Orthorhombic WVO4 from first principles

The starting structure is Materials Project mp-770868.

Method
r2SCAN: meta-GGA DFT (our DFT code), gave the structure
HSE06: hybrid DFT (our DFT code), at the r2SCAN geometry
PBEsol: plane-wave DFT (our DFT code), relaxed for itself
MACE-MPA-0: machine-learned potential, relaxed for itself

Computing times, on virtual CPUs of a shared AMD EPYC server
Method | k-points | One run
r2SCAN (our DFT code) | 7×3×7 | 2 min on 2 CPUs
r2SCAN (VASP) | 7×3×7 | not given
PBEsol (our DFT code) | 7×3×7 | 2 min on 1 CPU
r2SCAN (our DFT code, second run) | 7×3×7 | 89 s on 6 CPUs
MS1 (VASP) | 7×3×7 | not given
MGGAC (VASP) | 7×3×7 | not given
HSE06 (our DFT code) | 7×3×7 | 87 s on 16 CPUs
MACE-MPA-0 | n/a | under 1 s on 1 CPU
One run is the wall time to compute the 24-atom cell from scratch, at fixed geometry with those k-points, plus any analysis of its bands, orbitals and charges, which differs between methods.

r2SCAN tends to overstate a metal's moments. HSE06 tends to make a metal's bands too wide and its moments too large, so a GGA is often nearer to measurement. The density of states is a broadened average over interpolated bands, and can be 20% or more from the value at the Fermi level itself. Bulk WVO4 was computed with parallel spins. At its relaxed geometry under PBEsol, the lower of two antiparallel starts ends about 45 meV per magnetic atom lower, so the moment, gap and stability given are not the ground state's. That test may not hold for r2SCAN, which finds much larger moments.

Properties
Property | Method and value
Formation energy (eV/atom) | r2SCAN gives −2.401
Spin moment per atom (μB) | r2SCAN gives 0.50, HSE06 gives 0.50, PBEsol gives 0.23
Volume per atom (Å³) | r2SCAN gives 10.53, MACE-MPA-0 gives 11.27
Density of states within 0.4 eV of E_F (states/eV per atom) | r2SCAN gives 0.38, HSE06 gives 0.13, PBEsol gives 0.52

It has no band gap in r2SCAN, and the states at the Fermi level are mainly V d and W d. It has none in HSE06 either.

Stability
At 0 K, PBEsol finds it unstable against strain.

Structure
data_WVO4
_symmetry_space_group_name_H-M 'Pbcn'
_symmetry_Int_Tables_number 60
_cell_length_a 4.495
_cell_length_b 11.593
_cell_length_c 4.85
_cell_angle_alpha 90
_cell_angle_beta 90
_cell_angle_gamma 90
loop_
_atom_site_label
_atom_site_fract_x
_atom_site_fract_y
_atom_site_fract_z
O1 0.2672 0.3065 0.0704
O2 0.2514 0.0658 0.0882
V1 0 0.062 0.75
W1 0 0.6775 0.25